Orthorhombic K2Ca2Cl5Br from first principles

This crystal was built from Cs2Pb2Cl5Br (Cmmm; itself made from CsPbCl3 by substitution) by replacing Pb by Ca, then replacing Cs by K.

How was it computed?
Structure relaxed by PBEsol in the program VASP. Also run on that structure: the hybrid PBE0@PBE (GPAW). Relaxed separately: the machine-learned potential PET-MAD-S 1.6+D3(BJ).

Computing times, on virtual CPUs of a shared server
Method | k-points | One run
PBEsol (VASP) | 3×3×5 | not given
PBE0@PBE (GPAW) | 2×2×3 | 4.6 min on 2 CPUs
PET-MAD-S 1.6+D3(BJ) | n/a | under 1 s on 1 CPU
One run is the wall time to compute the 10-atom cell from scratch, at fixed geometry with those k-points, plus any analysis of its bands, orbitals and charges, which differs between methods.

A machine-learned potential finds that this structure, once disturbed, distorts and gains at least 43 meV per atom. The formation energy's elemental references include the Br2 molecule.

Where are the atoms?
Orthorhombic, Cmmm (No. 65), with a = 10.629 Å, b = 11.030 Å, c = 5.292 Å
Cl 2d (0, 0, 1/2), 4f (1/4, 1/4, 1/2), 4i (0, 0.2155, 0)
Br 2c (0, 1/2, 1/2)
K 4g (0.2126, 0, 0)
Ca 4j (0, 0.2450, 1/2)

K has 4 Cl at 3.28 to 3.48 Å; Ca has 1 Br at 2.81 and 5 Cl at 2.66 to 2.70 Å.

What does the calculation predict?
Property | Method and value
Band gap (eV) | PBEsol gives 4.44, PBE0@PBE gives 6.49
Formation energy (eV/atom) | PBEsol gives −2.207, PET-MAD-S 1.6+D3(BJ) gives −2.548
Volume per atom (Å³) | PBEsol gives 31.02, PET-MAD-S 1.6+D3(BJ) gives 31.22
Bulk modulus (GPa) | PET-MAD-S 1.6+D3(BJ) gives 25
Harmonic-mean electron mass (m_e) | PBEsol gives 0.443
Long-wavelength refractive index | PBEsol gives 1.63

In PBEsol the gap is nearly direct; the valence edge is mainly Br p and Cl p; the conduction edge is mainly Cl s and K s.

What is known of its stability?
At 0 K, PBEsol finds it unstable, with imaginary vibration at the zone centre (down to 50i cm⁻¹).